Relaxed structures: YTiNO2

In YTiNO2, every Y atom was replaced by Sc or Lu. Each began in the structure of YTiNO2, and the atoms and the lattice relaxed within its symmetry.

ScTiNO2 (I212121), unstable to distortion according to a learned potential, relaxed in r2SCAN (VASP):
{"group": "I2_12_12_1", "cell": {"a": 5.224, "b": 5.428, "c": 7.621}, "sites": [["N", "4c", 0, 0.25, 0.4241], ["O", "4a", 0.1057, 0.5, 0.75], ["O", "4c", 0, 0.25, 0.0776], ["Sc", "4a", 0.2071, 0, 0.25], ["Ti", "4b", 0.25, 0.482, 0.5]]}

LuTiNO2 (I212121), unstable to distortion according to a learned potential, relaxed in r2SCAN (VASP):
{"group": "I2_12_12_1", "cell": {"a": 5.396, "b": 5.471, "c": 7.657}, "sites": [["Lu", "4a", 0.2197, 0.5, 0.75], ["N", "4c", 0, 0.25, 0.5629], ["O", "4a", 0.1296, 0, 0.25], ["O", "4c", 0, 0.25, 0.9307], ["Ti", "4b", 0.25, 0.0196, 0.5]]}

ScTiNO2 (I212121), held on the lattice of YTiNO2, relaxed in HSE06 (VASP):
{"group": "I2_12_12_1", "cell": {"a": 5.436, "b": 5.473, "c": 7.638}, "sites": [["N", "4c", 0, 0.25, 0.9279], ["O", "4a", 0.1067, 0.5, 0.25], ["O", "4c", 0, 0.25, 0.5799], ["Sc", "4a", 0.2035, 0, 0.75], ["Ti", "4b", 0.25, 0.4786, 0]]}

ScTiNO2 (I212121), held on the lattice of YTiNO2, relaxed in PBEsol (VASP):
{"group": "I2_12_12_1", "cell": {"a": 5.442, "b": 5.462, "c": 7.616}, "sites": [["N", "4c", 0, 0.25, 0.9266], ["O", "4a", 0.1053, 0.5, 0.25], ["O", "4c", 0, 0.25, 0.5809], ["Sc", "4a", 0.2032, 0, 0.75], ["Ti", "4b", 0.25, 0.4798, 0]]}

ScTiNO2 (I212121), held on the lattice of YTiNO2, relaxed in r2SCAN (VASP):
{"group": "I2_12_12_1", "cell": {"a": 5.465, "b": 5.493, "c": 7.671}, "sites": [["N", "4c", 0, 0.25, 0.9269], ["O", "4a", 0.1059, 0.5, 0.25], ["O", "4c", 0, 0.25, 0.5796], ["Sc", "4a", 0.2037, 0, 0.75], ["Ti", "4b", 0.25, 0.4796, 0]]}
